Relaxed structures: Cu2InAl3

Films of Cu2InAl3 with (110) faces were cut to different thicknesses. Each has the bulk's composition, and bare surfaces. Indices refer to the conventional cell of the ordered crystal (Fmm2). On the tetragonal axes of the simpler crystal in which Al and In aren't told apart, (110) is of the type {112}. The in-plane lattice was held at the bulk's, and all atoms relaxed.

The (110) surface of Cu2InAl3 (Fmm2), 4.4 Å film, relaxed in PBE (VASP):
12
Lattice="8.7522 0 0 0 5.1023 0 0 0 16.5978" pbc="T T F"
In 7.296 4.101 6.351
Cu 6.44 1.525 7.04
Al 4.222 2.547 7.061
Cu 2.275 1.089 7.422
Al 1.681 3.591 7.394
Al 8.718 1.436 8.301
Al 4.342 5.038 8.297
Cu 6.651 0.283 9.176
Al 6.057 2.884 9.204
Al 8.598 3.927 9.536
Cu 2.064 4.949 9.558
In 2.92 2.374 10.247

The (110) surface of Cu2InAl3 (Fmm2), 6.6 Å film, relaxed in PBE (VASP):
18
Lattice="8.7522 0 0 0 5.1023 0 0 0 18.788" pbc="T T F"
Al 4.33 2.618 6.77
In 7.448 3.878 6.953
Al 1.713 3.85 7.111
Cu 2.132 1.312 7.203
Cu 6.434 1.357 7.272
Al 4.32 0.002 7.853
Al 8.663 1.402 8.661
Cu 2.001 0.064 9.394
Cu 6.493 0.064 9.394
In 3.038 2.616 9.394
Al 5.905 2.616 9.394
Al 8.663 3.829 10.127
Al 4.32 0.127 10.935
Cu 6.434 3.874 11.516
Cu 2.132 3.92 11.585
Al 1.713 1.381 11.677
In 7.448 1.353 11.835
Al 4.33 2.613 12.018

The (110) surface of Cu2InAl3 (Fmm2), 8.8 Å film, relaxed in PBE (VASP):
24
Lattice="8.7522 0 0 0 5.1023 0 0 0 20.9783" pbc="T T F"
Al 4.298 2.594 6.855
In 7.454 3.91 6.858
Al 1.744 3.822 7.173
Cu 2.16 1.306 7.295
Cu 6.441 1.378 7.258
Al 4.325 5.096 7.783
Al 8.678 1.403 8.57
Cu 6.456 0.04 9.327
Al 5.918 2.679 9.331
Cu 2.037 0.029 9.417
In 3.077 2.576 9.572
Al 8.676 3.878 10.107
Al 4.3 0.11 10.871
In 7.454 1.412 11.406
Al 1.542 1.308 11.648
Cu 6.413 3.959 11.561
Cu 2.08 3.948 11.651
Al 4.302 2.585 12.409
Al 8.701 3.994 13.195
Cu 2.065 2.61 13.721
Cu 6.536 2.682 13.683
Al 6.12 0.166 13.805
In 3.078 0.078 14.121
Al 8.674 1.393 14.123
